Computed properties of Cs2HgS2 (I4/mmm)

This crystal was modelled from Na2HgS2 (I4/mmm) by replacing Na by Cs.

Method
We optimised the atoms and lattice with plane-wave HSE06 in VASP, keeping the symmetry. For comparison we relaxed it with r2SCAN (VASP).

Computing times, on virtual CPUs of a shared Intel Xeon server
Method | k-points | One run
HSE06 (VASP) | 3×3×3 | 5.2 min on 1 CPU
r2SCAN (VASP) | 6×6×6 | 2.9 min on 1 CPU
SCAN (VASP) | 6×6×6 | 5.6 min on 1 CPU
r2SCANh (VASP) | 3×3×3 | 3 min on 1 CPU
One run is the wall time to compute the 5-atom cell from scratch, at fixed geometry with those k-points, plus any analysis of its bands, orbitals and charges, which differs between methods. Semilocal runs correct the energies, forces and stresses of HSE06 (VASP) for a coarse k-mesh, and a single run's time leaves them out.

Spin-orbit coupling is left out of the properties listed below, though the crystal holds Hg. The formation energy's elemental references include the S8 molecule. For the thermal conductivity, force constants were fitted to randomly displaced supercells, with k-meshes of their own, for the phonons' Boltzmann equation with three-phonon, four-phonon and isotope scattering. The crystal is perfect, ordered and at its 0 K volume, and conduction and scattering by electrons are left out. With r2SCAN or PBEsol, half of about 90 measured crystals came within a fifth and nine in ten within a factor of 2, not counting the softest and most anharmonic, for which no value is given. Heat that tunnels between modes is added, by Wigner's formula. Where no program gave Born charges under r2SCAN, PBEsol's were used, which in eleven tests changed a value by up to 4%. Where vibrations are sensitive to thermal motion, as here, PBEsol has typically come out a sixth too low. The HSE06 k-mesh is coarse, which can put its gap about 0.05 eV off.

Structure
data_Cs2HgS2
_symmetry_space_group_name_H-M 'I4/mmm'
_symmetry_Int_Tables_number 139
_cell_length_a 5.095
_cell_length_b 5.095
_cell_length_c 17.003
_cell_angle_alpha 90
_cell_angle_beta 90
_cell_angle_gamma 90
loop_
_atom_site_label
_atom_site_fract_x
_atom_site_fract_y
_atom_site_fract_z
Cs1 0 0 0.3411
S1 0 0 0.1359
Hg1 0 0 0

Stability
At 0 K, PBEsol in the program GPAW finds no imaginary vibration at the zone centre.

Properties
Method | Band gap (eV) | Formation energy (eV/atom) | Volume per atom (Å³) | Mean lattice thermal conductivity at 300 K (W/(m K))
HSE06 | 3.11 | −0.956 | 44.14 | n/a
r2SCAN | 2.46 | −1.026 | 43.52 | 1.15

In HSE06 the gap is direct; the valence edge is mainly S p.